Relaxed structures: CaAuBi

In CaAuBi, every Au atom was replaced by Hg or Tl. Each began in the structure of CaAuBi, and the atoms and the lattice relaxed within its symmetry.

CaAuBi (F-43m), relaxed in PBE+D3 (VASP):
{"group": "F-43m", "cell": {"a": 6.879}, "sites": [["Au", "4d", 0.25, 0.25, 0.75], ["Bi", "4b", 0, 0, 0.5], ["Ca", "4a", 0, 0, 0]]}

CaHgBi (F-43m), relaxed in PBE+D3 (VASP):
{"group": "F-43m", "cell": {"a": 7.194}, "sites": [["Bi", "4b", 0, 0, 0.5], ["Ca", "4a", 0, 0, 0], ["Hg", "4d", 0.25, 0.25, 0.75]]}

CaHgBi (F-43m), relaxed in r2SCAN (VASP):
{"group": "F-43m", "cell": {"a": 7.229}, "sites": [["Bi", "4b", 0, 0, 0.5], ["Ca", "4a", 0, 0, 0], ["Hg", "4d", 0.25, 0.25, 0.75]]}

CaTlBi (F-43m), unstable to distortion according to a learned potential, relaxed in PBE+D3 (VASP):
{"group": "F-43m", "cell": {"a": 7.451}, "sites": [["Bi", "4b", 0, 0, 0.5], ["Ca", "4a", 0, 0, 0], ["Tl", "4d", 0.25, 0.25, 0.75]]}

CaTlBi (F-43m), unstable to distortion according to a learned potential, relaxed in r2SCAN (VASP):
{"group": "F-43m", "cell": {"a": 7.484}, "sites": [["Bi", "4b", 0, 0, 0.5], ["Ca", "4a", 0, 0, 0], ["Tl", "4d", 0.25, 0.25, 0.75]]}

CaHgBi (F-43m), held on the lattice of CaAuBi, relaxed in PBEsol (GPAW):
{"group": "F-43m", "cell": {"a": 6.854}, "sites": [["Bi", "4b", 0, 0, 0.5], ["Ca", "4a", 0, 0, 0], ["Hg", "4d", 0.25, 0.25, 0.75]]}

CaHgBi (F-43m), held on the lattice of CaAuBi, relaxed in PBE+D3 (VASP):
{"group": "F-43m", "cell": {"a": 6.879}, "sites": [["Bi", "4b", 0, 0, 0.5], ["Ca", "4a", 0, 0, 0], ["Hg", "4d", 0.25, 0.25, 0.75]]}

CaHgBi (F-43m), held on the lattice of CaAuBi, relaxed in r2SCAN (VASP):
{"group": "F-43m", "cell": {"a": 6.915}, "sites": [["Bi", "4b", 0, 0, 0.5], ["Ca", "4a", 0, 0, 0], ["Hg", "4d", 0.25, 0.25, 0.75]]}
